RbKC2 (Pmmn)

RbKC2 was built from RbNaC2 (Pmmn) by replacing Na by K.

How was it computed?
Structure relaxed by PBEsol in the program VASP. Also run on that structure: G0W0@HSE06 (VASP). Relaxed separately: the machine-learned potential PET-OMAD-S+D3(BJ).

Computing times, on virtual CPUs of a shared Intel Xeon server
Method | k-points | One run
PBEsol (VASP) | 6×5×4 | not given
r2SCAN (GPAW) | 6×5×4 | 4.4 min on 2 CPUs
TASK (VASP) | 6×5×4 | not given
HSE06 (Quantum ESPRESSO) | 4×3×2 | not given
CAM-B3LYP (VASP) | 4×3×2 | not given
G0W0@HSE06 (VASP) | 4×3×2 | not given
evGW0@PBEsol (VASP) | 3×2×2 | not given
G0W0+BSE (VASP) | 6×5×4 | not given
PET-OMAD-S+D3(BJ) | n/a | under 1 s on 1 CPU
One run is the wall time to compute the 8-atom cell from scratch, at fixed geometry with those k-points, plus any analysis of its bands, orbitals and charges, which differs between methods. Semilocal runs correct the energies, forces and stresses of CAM-B3LYP (VASP) for a coarse k-mesh, and a single run's time leaves them out. The time of a method with +BSE in its name includes its semilocal bands and screening, but not the run whose gap it borrows.

The G0W0@HSE06 k-mesh misses a band edge, which was reached by a step of 0.14 eV along the PBEsol bands. The formation energy's elemental references include diamond-cubic C.

Where are the atoms?
The crystal is orthorhombic (Pmmn). Its primitive cell in POSCAR format:
RbKC2
1.0
4.6337 0 0
0 5.6574 0
0 0 7.7462
C K Rb
4 2 2
Direct
0 0.888 0.7358
0.5 0.612 0.2642
0 0.112 0.7358
0.5 0.388 0.2642
0 0.5 0.4833
0.5 0 0.5167
0 0 0.1275
0.5 0.5 0.8725

What is known of its stability?
At 0 K, PBEsol finds no imaginary vibration at the zone centre. In PBEsol it is unstable against its elements.

What does the calculation predict?
Method | Band gap (eV) | Formation energy (eV/atom) | Volume per atom (Å³) | Mean static permittivity
PBEsol | 3.52 | 0.341 | 25.38 | 9.3
G0W0@HSE06 | 6.46 | n/a | n/a | n/a
PET-OMAD-S+D3(BJ) | n/a | 0.307 | 23.97 | n/a

In PBEsol the gap is indirect; the valence edge is mainly C p. The self-consistent evGW0@PBEsol in the program VASP gives a band gap of 6.33 eV. r2SCAN in the program GPAW disagrees on the formation energy, giving 0.119 eV/atom. TASK in the program GPAW has no result, as it didn't converge within the allowed steps. Excitons were added by the Bethe-Salpeter equation (G0W0+BSE, in VASP), on PBEsol bands moved rigidly to the gap of G0W0@HSE06. In tests, such excitons' binding energies lay up to 35% above those of published calculations. The ions are held still. In a polar crystal their screening weakens the real binding, at times severalfold if it is well under 1 eV. The equation's k-mesh and limited bands can put its refractive index 5% off, or 10% near the absorption edge. Too narrow a borrowed gap puts the excitons too low by as much, and an index too high. In G0W0+BSE, the lowest direct exciton's binding energy is 1.70 eV, the lowest bright exciton's energy is 5.72 eV and the mean refractive index at 589 nm is 1.67. The binding energy counts from the smallest direct gap, and that exciton is dark or weak.